Relaxed structures: TiFe2Rh

The outermost plane of Fe on both faces of a (110) film of TiFe2Rh was replaced by Mn, Co or Os. The film has 16 atoms in its cell. They relaxed, at the in-plane lattice that an earlier step gave it.

A (110) film of TiFe2Rh, about 8 Å thick, spin-polarized, relaxed in PBEsol (doubtful):
16
Lattice="5.8849 0 0 0 4.1612 0 0 0 19.242" pbc="T T F"
Ti 2.943 2.081 6.463
Fe 5.849 2.081 6.504
Rh 1.424 0 6.577
Fe 4.456 0 6.666
Fe 1.5 2.081 8.543
Ti 0.008 0 8.606
Fe 2.943 0 8.557
Rh 4.416 2.081 8.577
Ti 2.95 2.081 10.636
Rh 1.474 0 10.665
Fe 4.443 0 10.699
Fe 0.001 2.081 10.685
Fe 1.513 2.081 12.576
Fe 2.906 0 12.738
Rh 4.367 2.081 12.665
Ti 0.001 0 12.779

A (110) film of TiFe2Rh, about 8 Å thick, with Mn for the outermost Fe, spin-polarized, relaxed in PBEsol (doubtful):
16
Lattice="5.8849 0 0 0 4.1612 0 0 0 19.3172" pbc="T T F"
Mn 0.004 2.081 6.416
Ti 2.896 2.081 6.507
Rh 1.433 0 6.641
Mn 4.386 0 6.603
Fe 2.947 0 8.637
Fe 1.525 2.081 8.613
Rh 4.438 2.081 8.566
Ti 0.026 0 8.67
Ti 2.968 2.081 10.647
Fe 4.468 0 10.704
Fe 0.005 2.081 10.681
Rh 1.496 0 10.751
Mn 1.443 2.081 12.714
Rh 4.375 2.081 12.676
Ti 5.839 0 12.81
Mn 2.946 0 12.902

A (110) film of TiFe2Rh, about 8 Å thick, with Co for the outermost Fe, spin-polarized, relaxed in PBEsol:
16
Lattice="5.8849 0 0 0 4.1612 0 0 0 19.3172" pbc="T T F"
Ti 2.941 2.081 6.478
Rh 1.431 0 6.624
Co 5.87 2.081 6.565
Co 4.477 0 6.752
Ti 0.004 0 8.637
Fe 2.926 0 8.606
Fe 1.501 2.081 8.571
Rh 4.389 2.081 8.598
Rh 1.446 0 10.719
Fe 4.444 0 10.747
Ti 2.946 2.081 10.68
Fe 5.869 2.081 10.711
Co 1.534 2.081 12.565
Rh 4.374 2.081 12.694
Co 2.928 0 12.753
Ti 5.884 0 12.839

A (110) film of TiFe2Rh, about 8 Å thick, with Os for the outermost Fe, spin-polarized, relaxed in PBEsol:
16
Lattice="5.8849 0 0 0 4.1612 0 0 0 19.3172" pbc="T T F"
Ti 2.916 2.081 6.17
Os 0.009 2.081 6.421
Rh 1.6 0 6.628
Os 4.463 0 6.641
Fe 1.472 2.081 8.517
Ti 0.004 0 8.638
Rh 4.284 2.081 8.556
Fe 2.907 0 8.706
Fe 5.849 2.081 10.611
Ti 2.946 2.081 10.679
Rh 1.342 0 10.761
Fe 4.414 0 10.8
Os 1.52 2.081 12.677
Rh 4.542 2.081 12.689
Os 2.952 0 12.896
Ti 5.859 0 13.148
